Relaxed structures: Ti2Mo2AlC3

The amount of N in Ti2Mo2AlC3 was varied, by putting it in place of one C atom (site 6 of 6) in cells of 48 and 16 atoms. In each cell the atoms and the lattice relaxed.

Ti2Mo2AlC3 (P3m1), relaxed in PBEsol:
{"group": "P3m1", "cell": {"a": 3.02, "c": 23.518}, "sites": [["Al", "1a", 0, 0, 0.7491], ["Al", "1c", "2/3", "1/3", 0.2497], ["C", "1a", 0, 0, 0.1084], ["C", "1a", 0, 0, 0.3913], ["C", "1b", "1/3", "2/3", 0.5004], ["C", "1b", "1/3", "2/3", 0.9996], ["C", "1c", "2/3", "1/3", 0.6074], ["C", "1c", "2/3", "1/3", 0.8918], ["Mo", "1b", "1/3", "2/3", 0.1571], ["Mo", "1b", "1/3", "2/3", 0.6572], ["Mo", "1c", "2/3", "1/3", 0.0504], ["Mo", "1c", "2/3", "1/3", 0.4458], ["Ti", "1a", 0, 0, 0.555], ["Ti", "1a", 0, 0, 0.9463], ["Ti", "1b", "1/3", "2/3", 0.3457], ["Ti", "1b", "1/3", "2/3", 0.845]]}

Ti2Mo2AlC3 (P3m1), relaxed in HSE06:
{"group": "P3m1", "cell": {"a": 3.02, "c": 23.537}, "sites": [["Al", "1a", 0, 0, 0.7486], ["Al", "1c", "2/3", "1/3", 0.2491], ["C", "1a", 0, 0, 0.1084], ["C", "1a", 0, 0, 0.3911], ["C", "1b", "1/3", "2/3", 0.5003], ["C", "1b", "1/3", "2/3", 0.9998], ["C", "1c", "2/3", "1/3", 0.6073], ["C", "1c", "2/3", "1/3", 0.8917], ["Mo", "1b", "1/3", "2/3", 0.1572], ["Mo", "1b", "1/3", "2/3", 0.6574], ["Mo", "1c", "2/3", "1/3", 0.0502], ["Mo", "1c", "2/3", "1/3", 0.4458], ["Ti", "1a", 0, 0, 0.5551], ["Ti", "1a", 0, 0, 0.9468], ["Ti", "1b", "1/3", "2/3", 0.3459], ["Ti", "1b", "1/3", "2/3", 0.8452]]}

N substituting for C (site 6 of 6) in Ti2Mo2AlC3 (P3m1), 5.56% N, relaxed in r2SCAN:
{"group": "P31m", "cell": {"a": 5.263, "c": 23.649}, "sites": [["Al", "3c", 0, 0.3321, 0.7507], ["Al", "3c", 0, 0.6665, 0.2514], ["C", "1a", 0, 0, 0.0004], ["C", "2b", "1/3", "2/3", 0.0003], ["C", "2b", "1/3", "2/3", 0.4994], ["C", "3c", 0, 0.3333, 0.3928], ["C", "3c", 0, 0.3333, 0.1086], ["C", "3c", 0, 0.6664, 0.8914], ["C", "3c", 0, 0.6665, 0.6085], ["Mo", "1a", 0, 0, 0.3431], ["Mo", "1a", 0, 0, 0.8429], ["Mo", "2b", "1/3", "2/3", 0.343], ["Mo", "2b", "1/3", "2/3", 0.8427], ["Mo", "3c", 0, 0.3331, 0.9497], ["Mo", "3c", 0, 0.3419, 0.5542], ["N", "1a", 0, 0, 0.4984], ["Ti", "1a", 0, 0, 0.1555], ["Ti", "1a", 0, 0, 0.6529], ["Ti", "2b", "1/3", "2/3", 0.1554], ["Ti", "2b", "1/3", "2/3", 0.6542], ["Ti", "3c", 0, 0.6667, 0.0539], ["Ti", "3c", 0, 0.6669, 0.4445]]}

N substituting for C (site 6 of 6) in Ti2Mo2AlC3 (P3m1), 5.56% N, relaxed in PBEsol:
{"group": "P31m", "cell": {"a": 5.231, "c": 23.505}, "sites": [["Al", "3c", 0, 0.3326, 0.7504], ["Al", "3c", 0, 0.6665, 0.2511], ["C", "1a", 0, 0, 0.0004], ["C", "2b", "1/3", "2/3", 0.0004], ["C", "2b", "1/3", "2/3", 0.4995], ["C", "3c", 0, 0.3333, 0.1084], ["C", "3c", 0, 0.3334, 0.3929], ["C", "3c", 0, 0.6663, 0.6084], ["C", "3c", 0, 0.6666, 0.8916], ["Mo", "1a", 0, 0, 0.3434], ["Mo", "1a", 0, 0, 0.8432], ["Mo", "2b", "1/3", "2/3", 0.3433], ["Mo", "2b", "1/3", "2/3", 0.8431], ["Mo", "3c", 0, 0.3332, 0.9495], ["Mo", "3c", 0, 0.339, 0.5542], ["N", "1a", 0, 0, 0.4985], ["Ti", "1a", 0, 0, 0.1553], ["Ti", "1a", 0, 0, 0.6531], ["Ti", "2b", "1/3", "2/3", 0.1552], ["Ti", "2b", "1/3", "2/3", 0.654], ["Ti", "3c", 0, 0.6667, 0.0539], ["Ti", "3c", 0, 0.667, 0.4446]]}

N substituting for C (site 6 of 6) in Ti2Mo2AlC3 (P3m1), 5.56% N, relaxed in HSE06:
{"group": "P31m", "cell": {"a": 5.232, "c": 23.525}, "sites": [["Al", "3c", 0, 0.3325, 0.751], ["Al", "3c", 0, 0.6665, 0.2517], ["C", "1a", 0, 0, 0.0003], ["C", "2b", "1/3", "2/3", 0.0002], ["C", "2b", "1/3", "2/3", 0.4993], ["C", "3c", 0, 0.3332, 0.3929], ["C", "3c", 0, 0.3333, 0.1085], ["C", "3c", 0, 0.6664, 0.6084], ["C", "3c", 0, 0.6664, 0.8917], ["Mo", "1a", 0, 0, 0.3433], ["Mo", "1a", 0, 0, 0.8434], ["Mo", "2b", "1/3", "2/3", 0.3432], ["Mo", "2b", "1/3", "2/3", 0.8432], ["Mo", "3c", 0, 0.333, 0.9498], ["Mo", "3c", 0, 0.3409, 0.554], ["N", "1a", 0, 0, 0.4985], ["Ti", "1a", 0, 0, 0.1551], ["Ti", "1a", 0, 0, 0.6524], ["Ti", "2b", "1/3", "2/3", 0.1551], ["Ti", "2b", "1/3", "2/3", 0.6536], ["Ti", "3c", 0, 0.6665, 0.4443], ["Ti", "3c", 0, 0.6668, 0.0537]]}

N substituting for C (site 6 of 6) in Ti2Mo2AlC3 (P3m1), 16.7% N, relaxed in r2SCAN:
16
Lattice="3.0378 0 0 -1.5189 2.6308 0 0 0 23.6282" pbc="T T T"
Mo 1.519 0.877 1.189
C 0 0 2.569
Mo 0 1.754 3.721
Al 1.519 0.877 5.895
Ti 0 1.754 8.2
C 0 0 9.263
Mo 1.519 0.877 10.499
N 0 1.754 11.871
Ti 0 0 13.14
C 1.519 0.877 14.336
Mo 0 1.754 15.501
Al 0 0 17.681
Ti 0 1.754 19.948
C 1.519 0.877 21.057
Ti 0 0 22.351
C 0 1.754 23.62

N substituting for C (site 6 of 6) in Ti2Mo2AlC3 (P3m1), 16.7% N, relaxed in PBEsol:
16
Lattice="3.0201 0 0 -1.5101 2.6155 0 0 0 23.4747" pbc="T T T"
Mo 1.51 0.872 1.187
C 0 0 2.547
Mo 0 1.744 3.687
Al 1.51 0.872 5.863
Ti 0 1.744 8.149
C 0 0 9.206
Mo 1.51 0.872 10.438
N 0 1.744 11.787
Ti 0 0 13.048
C 1.51 0.872 14.24
Mo 0 1.744 15.391
Al 0 0 17.572
Ti 0 1.744 19.822
C 1.51 0.872 20.926
Ti 0 0 22.205
C 0 1.744 23.465

N substituting for C (site 6 of 6) in Ti2Mo2AlC3 (P3m1), 16.7% N, relaxed in HSE06:
16
Lattice="3.0197 0 0 -1.5099 2.6152 0 0 0 23.5038" pbc="T T T"
Mo 1.51 0.872 1.179
C 0 0 2.546
Mo 0 1.743 3.693
Al 1.51 0.872 5.851
Ti 0 1.743 8.172
C 0 0 9.21
Mo 1.51 0.872 10.452
N 0 1.743 11.811
Ti 0 0 13.073
C 1.51 0.872 14.256
Mo 0 1.743 15.415
Al 0 0 17.582
Ti 0 1.743 19.854
C 1.51 0.872 20.95
Ti 0 0 22.244
C 0 1.743 23.495
